Relaxed structures: AuAg3In2

In AuAg3In2, every Ag atom was replaced by Cu or Pd. Each began in the structure of AuAg3In2, and the atoms and the lattice relaxed within its symmetry.

AuAg3In2 (Amm2), relaxed in PBEsol (our DFT code):
{"group": "Amm2", "cell": {"a": 4.223, "b": 4.19, "c": 12.43}, "sites": [["Ag", "2a", 0, 0, 0.0008], ["Ag", "2b", 0.5, 0, 0.1645], ["Ag", "2b", 0.5, 0, 0.8342], ["Au", "2a", 0, 0, 0.3326], ["In", "2a", 0, 0, 0.6757], ["In", "2b", 0.5, 0, 0.4922]]}

AuAg3In2 (Amm2), relaxed in N12 (VASP):
{"group": "Amm2", "cell": {"a": 4.261, "b": 4.24, "c": 12.449}, "sites": [["Ag", "2a", 0, 0, 0.0003], ["Ag", "2b", 0.5, 0, 0.165], ["Ag", "2b", 0.5, 0, 0.8345], ["Au", "2a", 0, 0, 0.3323], ["In", "2a", 0, 0, 0.6755], ["In", "2b", 0.5, 0, 0.4923]]}

AuAg3In2 (Amm2), relaxed in r2SCAN+SOC (our DFT code):
{"group": "Amm2", "cell": {"a": 4.287, "b": 4.265, "c": 12.387}, "sites": [["Ag", "2a", 0, 0, 0.0003], ["Ag", "2b", 0.5, 0, 0.1643], ["Ag", "2b", 0.5, 0, 0.835], ["Au", "2a", 0, 0, 0.3319], ["In", "2a", 0, 0, 0.6767], ["In", "2b", 0.5, 0, 0.4918]]}

AuAg3In2 (Amm2), relaxed in HSE06 (our DFT code):
{"group": "Amm2", "cell": {"a": 4.203, "b": 4.292, "c": 12.751}, "sites": [["Ag", "2a", 0, 0, 0.9994], ["Ag", "2b", 0.5, 0, 0.1643], ["Ag", "2b", 0.5, 0, 0.8358], ["Au", "2a", 0, 0, 0.6687], ["In", "2a", 0, 0, 0.3231], ["In", "2b", 0.5, 0, 0.5086]]}

AuCu3In2 (Amm2), relaxed in PBEsol (our DFT code):
{"group": "Amm2", "cell": {"a": 4.34, "b": 3.171, "c": 13.565}, "sites": [["Au", "2a", 0, 0, 0.357], ["Cu", "2a", 0, 0, 0.0212], ["Cu", "2b", 0.5, 0, 0.1499], ["Cu", "2b", 0.5, 0, 0.8044], ["In", "2a", 0, 0, 0.682], ["In", "2b", 0.5, 0, 0.4854]]}

AuCu3In2 (Amm2), relaxed in N12 (VASP):
{"group": "Amm2", "cell": {"a": 4.371, "b": 3.213, "c": 13.566}, "sites": [["Au", "2a", 0, 0, 0.3553], ["Cu", "2a", 0, 0, 0.0182], ["Cu", "2b", 0.5, 0, 0.1527], ["Cu", "2b", 0.5, 0, 0.807], ["In", "2a", 0, 0, 0.6807], ["In", "2b", 0.5, 0, 0.4861]]}

AuCu3In2 (Amm2), relaxed in r2SCAN+SOC (our DFT code):
{"group": "Amm2", "cell": {"a": 4.358, "b": 3.202, "c": 13.598}, "sites": [["Au", "2a", 0, 0, 0.3572], ["Cu", "2a", 0, 0, 0.0209], ["Cu", "2b", 0.5, 0, 0.1499], ["Cu", "2b", 0.5, 0, 0.8043], ["In", "2a", 0, 0, 0.682], ["In", "2b", 0.5, 0, 0.4858]]}

AuCu3In2 (Amm2), relaxed in HSE06 (our DFT code):
{"group": "Amm2", "cell": {"a": 4.459, "b": 3.126, "c": 13.935}, "sites": [["Au", "2a", 0, 0, 0.3582], ["Cu", "2a", 0, 0, 0.022], ["Cu", "2b", 0.5, 0, 0.1483], ["Cu", "2b", 0.5, 0, 0.8045], ["In", "2a", 0, 0, 0.6844], ["In", "2b", 0.5, 0, 0.4827]]}

AuPd3In2 (Amm2), relaxed in PBEsol (our DFT code):
{"group": "Amm2", "cell": {"a": 4.23, "b": 3.64, "c": 12.956}, "sites": [["Au", "2a", 0, 0, 0.3351], ["In", "2a", 0, 0, 0.6761], ["In", "2b", 0.5, 0, 0.4904], ["Pd", "2a", 0, 0, 0.007], ["Pd", "2b", 0.5, 0, 0.1573], ["Pd", "2b", 0.5, 0, 0.8342]]}

AuPd3In2 (Amm2), relaxed in N12 (VASP):
{"group": "Amm2", "cell": {"a": 4.272, "b": 3.622, "c": 13.088}, "sites": [["Au", "2a", 0, 0, 0.3362], ["In", "2a", 0, 0, 0.6767], ["In", "2b", 0.5, 0, 0.4895], ["Pd", "2a", 0, 0, 0.0081], ["Pd", "2b", 0.5, 0, 0.1564], ["Pd", "2b", 0.5, 0, 0.8331]]}

AuPd3In2 (Amm2), relaxed in r2SCAN+SOC (our DFT code):
{"group": "Amm2", "cell": {"a": 4.264, "b": 3.652, "c": 13.069}, "sites": [["Au", "2a", 0, 0, 0.3353], ["In", "2a", 0, 0, 0.6766], ["In", "2b", 0.5, 0, 0.4899], ["Pd", "2a", 0, 0, 0.0075], ["Pd", "2b", 0.5, 0, 0.1564], ["Pd", "2b", 0.5, 0, 0.8342]]}

AuPd3In2 (Amm2), relaxed in HSE06 (our DFT code):
{"group": "Amm2", "cell": {"a": 4.327, "b": 3.553, "c": 13.308}, "sites": [["Au", "2a", 0, 0, 0.337], ["In", "2a", 0, 0, 0.6773], ["In", "2b", 0.5, 0, 0.4889], ["Pd", "2a", 0, 0, 0.0092], ["Pd", "2b", 0.5, 0, 0.1545], ["Pd", "2b", 0.5, 0, 0.8331]]}

AuPd3In2 (Amm2), held on the lattice of AuAg3In2, relaxed in r2SCAN (our DFT code):
{"group": "Amm2", "cell": {"a": 4.293, "b": 4.271, "c": 12.402}, "sites": [["Au", "2a", 0, 0, 0.3309], ["In", "2a", 0, 0, 0.6807], ["In", "2b", 0.5, 0, 0.487], ["Pd", "2a", 0, 0, 0.006], ["Pd", "2b", 0.5, 0, 0.1581], ["Pd", "2b", 0.5, 0, 0.8375]]}

AuPd3In2 (Amm2), held on the lattice of AuAg3In2, relaxed in PBEsol (our DFT code):
{"group": "Amm2", "cell": {"a": 4.223, "b": 4.191, "c": 12.426}, "sites": [["Au", "2a", 0, 0, 0.331], ["In", "2a", 0, 0, 0.6798], ["In", "2b", 0.5, 0, 0.4877], ["Pd", "2a", 0, 0, 0.0052], ["Pd", "2b", 0.5, 0, 0.1593], ["Pd", "2b", 0.5, 0, 0.8371]]}

AuPd3In2 (Amm2), held on the lattice of AuAg3In2, relaxed in N12 (VASP):
{"group": "Amm2", "cell": {"a": 4.261, "b": 4.241, "c": 12.448}, "sites": [["Au", "2a", 0, 0, 0.3311], ["In", "2a", 0, 0, 0.6798], ["In", "2b", 0.5, 0, 0.4875], ["Pd", "2a", 0, 0, 0.0052], ["Pd", "2b", 0.5, 0, 0.1595], ["Pd", "2b", 0.5, 0, 0.837]]}

AuPd3In2 (Amm2), held on the lattice of AuAg3In2, relaxed in r2SCAN+SOC (our DFT code):
{"group": "Amm2", "cell": {"a": 4.286, "b": 4.266, "c": 12.386}, "sites": [["Au", "2a", 0, 0, 0.3307], ["In", "2a", 0, 0, 0.6807], ["In", "2b", 0.5, 0, 0.4868], ["Pd", "2a", 0, 0, 0.0057], ["Pd", "2b", 0.5, 0, 0.1586], ["Pd", "2b", 0.5, 0, 0.8374]]}

AuPd3In2 (Amm2), held on the lattice of AuAg3In2, relaxed in HSE06 (our DFT code):
{"group": "Amm2", "cell": {"a": 4.203, "b": 4.291, "c": 12.753}, "sites": [["Au", "2a", 0, 0, 0.6705], ["In", "2a", 0, 0, 0.3177], ["In", "2b", 0.5, 0, 0.5147], ["Pd", "2a", 0, 0, 0.9941], ["Pd", "2b", 0.5, 0, 0.1617], ["Pd", "2b", 0.5, 0, 0.8413]]}
